Relaxed structures: HfC

Films of HfC with (001) faces were cut to different thicknesses. Each has the bulk's composition, and bare surfaces. The in-plane lattice was held at the bulk's, and all atoms relaxed.

HfC (Fm-3m), relaxed in PBE (GPAW):
{"group": "Fm-3m", "cell": {"a": 4.657}, "sites": [["C", "4a", 0, 0, 0], ["Hf", "4b", 0, 0, 0.5]]}

The (001) surface of HfC (Fm-3m), 4.6 Å film, relaxed in PBE (GPAW):
4
Lattice="3.2931 0 0 0 3.2931 0 0 0 15.3235" pbc="T T F"
C 1.647 1.647 6.537
Hf 0 0 6.567
C 0 0 8.786
Hf 1.647 1.647 8.757

The (001) surface of HfC (Fm-3m), 7.0 Å film, relaxed in PBE (GPAW):
6
Lattice="3.2931 0 0 0 3.2931 0 0 0 17.647" pbc="T T F"
C 1.647 1.647 6.508
Hf 0 0 6.582
C 0 0 8.824
Hf 1.647 1.647 8.824
Hf 0 0 11.065
C 1.647 1.647 11.14

The (001) surface of HfC (Fm-3m), 9.3 Å film, relaxed in PBE (GPAW):
8
Lattice="3.2931 0 0 0 3.2931 0 0 0 19.9705" pbc="T T F"
C 1.647 1.647 6.484
Hf 0 0 6.579
C 0 0 8.816
Hf 1.647 1.647 8.839
Hf 0 0 11.131
C 1.647 1.647 11.154
Hf 1.647 1.647 13.392
C 0 0 13.487

The (001) surface of HfC (Fm-3m), 11.6 Å film, relaxed in PBE (GPAW):
10
Lattice="3.2931 0 0 0 3.2931 0 0 0 22.294" pbc="T T F"
C 1.647 1.647 6.484
Hf 0 0 6.571
C 0 0 8.805
Hf 1.647 1.647 8.836
Hf 0 0 11.147
C 1.647 1.647 11.147
C 0 0 13.489
Hf 1.647 1.647 13.458
Hf 0 0 15.723
C 1.647 1.647 15.81
